Trigonal BiInF6 from first principles

The starting structure is a calculated one from the Alexandria database (agm003764376).

The geometry is from PBEsol (our DFT code, 420 eV cutoff) under symmetry constraints. Single-point runs followed with the hybrid HSE06 (our DFT code) and r2SCAN (VASP). Values from the machine-learned potential PET-MAD-S 1.6 follow a separate relaxation.

Computing times, on virtual CPUs of a shared AMD EPYC server
Method | k-points | One run
PBEsol (our DFT code) | 6×6×6 | 28 s on 1 CPU
r2SCAN (VASP) | 6×6×6 | not given
HSE06 (our DFT code) | 3×3×3 | 28 s on 1 CPU
PET-MAD-S 1.6 | n/a | under 1 s on 1 CPU
One run is the wall time to compute the 8-atom cell from scratch, at fixed geometry with those k-points, plus any analysis of its bands, orbitals and charges, which differs between methods.

Spin-orbit coupling is left out of the properties listed below, though the crystal holds Bi.

The crystal is trigonal, R-3 (No. 148, hexagonal axes), with a = 5.823 Å, c = 15.052 Å. Its sites are F 18f (0.0152, 0.4116, 0.2468); In 3b (0, 0, 1/2); Bi 3a (0, 0, 0). In has 6 F at 2.08 Å; Bi has 6 F at 2.26 Å.

Band gap (eV): PBEsol gives 4.01, HSE06 gives 5.58, r2SCAN gives 4.69
Formation energy (eV/atom): PBEsol gives −2.435, PET-MAD-S 1.6 gives −2.673
Volume per atom (Å³): PBEsol gives 18.42, PET-MAD-S 1.6 gives 16.30
Bulk modulus (GPa): PBEsol gives 8, PET-MAD-S 1.6 gives 17
Harmonic-mean hole mass (m_e): PBEsol gives 1.23, r2SCAN gives 1.25
Shear modulus (GPa): PBEsol gives 13, PET-MAD-S 1.6 gives 14
Debye temperature from elasticity (K): PBEsol gives 196, PET-MAD-S 1.6 gives 204
Highest TO phonon at Γ (cm⁻¹): PBEsol gives 552, PET-MAD-S 1.6 gives 539

In PBEsol the gap is indirect; the valence edge is mainly F p and Bi s; the conduction edge is mainly Bi p and In s.

At 0 K, PBEsol finds no imaginary vibration at the zone centre, though PET-MAD-S 1.6 finds it unstable, with imaginary vibration in a supercell of 64 atoms (down to 33i cm⁻¹).